Computed properties of Ba2SrPbO (P4/mmm)

This crystal was derived from Ba3PbO (Pm-3m) by replacing 33.3% of the Ba by Sr in an ordered pattern.

Method
PBE: plane-wave DFT (Quantum ESPRESSO), gave the structure
MACE-MPA-0: machine-learned potential, relaxed for itself
r2SCAN: meta-GGA DFT (VASP), relaxed for itself
PBEsol: plane-wave DFT (VASP), relaxed for itself

Computing times, on virtual CPUs of a shared server
Method | k-points | One run
PBE (Quantum ESPRESSO) | 5×5×5 | 5.6 min on 2 CPUs
PBEsol (VASP) | 5×5×5 | not given
r2SCAN (VASP) | 5×5×5 | not given
MACE-MPA-0 | n/a | under 1 s on 1 CPU
One run is the wall time to compute the 5-atom cell from scratch, at fixed geometry with those k-points, plus any analysis of its bands, orbitals and charges, which differs between methods.

Structure
{"space_group": "P4/mmm (No. 123)", "abc_angstrom": [5.481, 5.481, 5.294], "angles": [90, 90, 90], "sites": [["O", "1d", 0.5, 0.5, 0.5], ["Sr", "1c", 0.5, 0.5, 0], ["Ba", "2e", 0, 0.5, 0.5], ["Pb", "1a", 0, 0, 0]]}

Properties
Formation energy (eV/atom): PBE gives −1.388, MACE-MPA-0 gives −1.429, r2SCAN gives −1.570, PBEsol gives −1.436
Volume per atom (Å³): PBE gives 31.80, MACE-MPA-0 gives 32.15, r2SCAN gives 31.89, PBEsol gives 30.66
Bulk modulus (GPa): PBE gives 37, MACE-MPA-0 gives 38

It has no band gap in PBE.

Stability
At 0 K, PBE finds no imaginary vibration at the zone centre, though PBE in the program VASP finds it unstable, with imaginary vibration at the zone centre (down to 26i cm⁻¹).